Tetragonal NbRhPtPd from first principles

NbRhPtPd was derived from NbRhPtCu (I-4m2) by replacing Cu by Pd.

How was it computed?
The DFT code relaxed the cell in r2SCAN, with the DFT code's soft PAW datasets, plane waves to 500 eV, Gaussian smearing of 0.1 eV. A copy was also relaxed with the hybrid HSE06.

Computing times, on virtual CPUs of a shared Intel Xeon server
Method | k-points | One run
r2SCAN | 12×12×12 | 1.8 min on 1 CPU
r2SCAN+SOC | 12×12×12 | 2.5 min on 2 CPUs
HSE06 | 10×10×10 | 97 s on 6 CPUs
One run is the wall time to compute the 4-atom cell from scratch, at fixed geometry with those k-points, plus any analysis of its bands, orbitals and charges, which differs between methods.

The plasma energy is the unscreened one, from the bands' slopes on the Fermi surface, which was sampled on a fine grid of its own, and not on the k-mesh. It is not the plasmon's energy, which is shifted by transitions between bands. Among metals that have been measured, Drude fits to optical data mostly come within 10% of such values for simple and noble metals. They are up to about 40% lower for transition metals and their compounds, and lower still for strongly correlated ones. The mean over directions is a root mean square. Spin-orbit coupling can matter with Pt: in tests on metals with 5d elements, it lowered the plasma energy by 5% typically and 17% at most. The resistivity is only the part that phonons cause in a perfect, ordered crystal, by the Boltzmann equation with harmonic phonons and no thermal expansion. In tests, half of 74 compounds measured 1.1 to 2 times r2SCAN's value, or 1.2 to 2.1 times PBEsol's, in part from their defects. A quarter measured more, carbides often several times as much, and a few about a third less than was computed. Spin-orbit coupling is left out, and can matter with Pt: in tests with Ta, W, Re, Ir and Pt, leaving it out put the resistivity 4 to 36% low. The mean over directions is the inverse of the mean conductivity, and is near a polycrystal's value. HSE06 tends to make a metal's bands too wide and its moments too large, so a GGA is often nearer to measurement.

Where are the atoms?
The crystal is tetragonal (I-4m2). Its primitive cell in POSCAR format:
NbRhPtPd
1.0
-1.973 1.973 3.8926
1.973 -1.973 3.8926
1.973 1.973 -3.8926
Pd Nb Rh Pt
1 1 1 1
Direct
0.5 0.5 0
0 0 0
0.25 0.75 0.5
0.75 0.25 0.5

What is known of its stability?
At 0 K, r2SCAN finds no imaginary vibration in a supercell of 500 atoms.

What does the calculation predict?
Formation energy (eV/atom): r2SCAN gives −0.580, HSE06 gives −0.688
Volume per atom (Å³): r2SCAN gives 15.15, HSE06 gives 14.96
Resistivity from phonons at 300 K (mean over directions), in μΩ cm: r2SCAN gives 20.7
Drude plasma energy (mean over directions), in eV: r2SCAN gives 4.77

It has no band gap in r2SCAN. It has none in HSE06 either.